Crystal record: FeCrGaO4 (Imma)

The starting structure is that of FeCrAlO4 (Imma), with Al replaced by Ga.

VASP relaxed the atoms and the lattice in PBE+U, with PBE PAW potentials (O, Cr_pv, Fe_pv, Ga_d), a 520 eV cutoff, Gaussian smearing of 0.05 eV, U = 3.7 eV on Cr d, U = 5.3 eV on Fe d and 5×5×5 k-points along the computed cell's own vectors. r2SCAN was run once at that geometry, with no U, from the same starting spins. Its potential for Cr has the 3p shell in the core. The spins are collinear and spin–orbit coupling is left out, so no moment has an orbital part. An atom's moment is the part within a sphere round it, so the atoms' moments needn't add up to the cell's. In a test, such moments on V to Ni lay typically 0.2 to 0.4 μB from measured ordered moments. In a test, a search of spin orders like the one below ended with antiparallel spins for three in four known antiferromagnets, and with parallel ones for seven in eight ferromagnets.

Computing times, on virtual CPUs of a shared server
Method | k-points | Work | Runs | Total CPU time
PBE+U (VASP) | 5×5×5 | 1 cell of 14 atoms, relaxed | 7 | 1.9 h
r2SCAN (VASP) | 5×5×5 | 1 cell of 14 atoms, fixed geometry | 1 | 34 min
A total includes any relaxation, mostly from another method's geometry, and further runs for band edges, spin states, other properties or references, whose cells and meshes can differ.

The PBE+U formation energy is against the pure elements, each relaxed by the same method but with no U on Cr or Fe. It includes the fitted corrections of Wang et al. (2021) that the Materials Project uses: −0.687 eV for each O, −1.999 eV for each Cr and −2.256 eV for each Fe. In a test on known compounds, such values lay typically 0.05 eV per atom from measured enthalpies, and over 0.18 in one case of ten. It doesn't show whether the crystal is stable against other compounds.

Property | Method and value
Net spin moment of the 14-atom cell | PBE+U gives 2.00 μB, r2SCAN gives 2.00 μB
Formation energy | PBE+U gives −2.116 eV/atom
Volume | PBE+U gives 11.10 Å³ per atom

In PBE+U the state given has antiparallel spins that don't cancel, and a gap at the computed k-points. Its spins started with sizes of 4 μB on Cr and 5 μB on Fe. The crystal was first relaxed from a start with parallel spins, and two other patterns of signs were then tried at that geometry. The lower lay 8 meV per atom of Cr or Fe below the first state, so it was relaxed in its turn and is the one given. The first had parallel spins, with a net moment of 14.00 μB for this cell. So small a difference leaves the true order open. The relaxation kept the symmetry of the atoms and their starting spins. Any distortions of under 0.02 Å were then averaged out.

The crystal is orthorhombic, Imma (No. 74), with a = 6.066 Å, b = 6.111 Å, c = 8.385 Å. These and the sites are of the conventional cell, and the computed one has 14 atoms.

Element | Site | Position | Spin moment in PBE+U (μB) | Spin moment in r2SCAN (μB)
O | 8i | 0.2213, 3/4, 0.0106 | 0.05 | 0.06
O | 8h | 0, 0.5292, 0.2413 | 0.04 | 0.06
Cr | 4a | 0, 0, 0 | −2.94 | −2.91
Fe | 4e | 0, 1/4, 0.3728 | 3.72 | 3.59
Ga | 4d | 1/4, 1/4, 3/4 | −0.01 | −0.01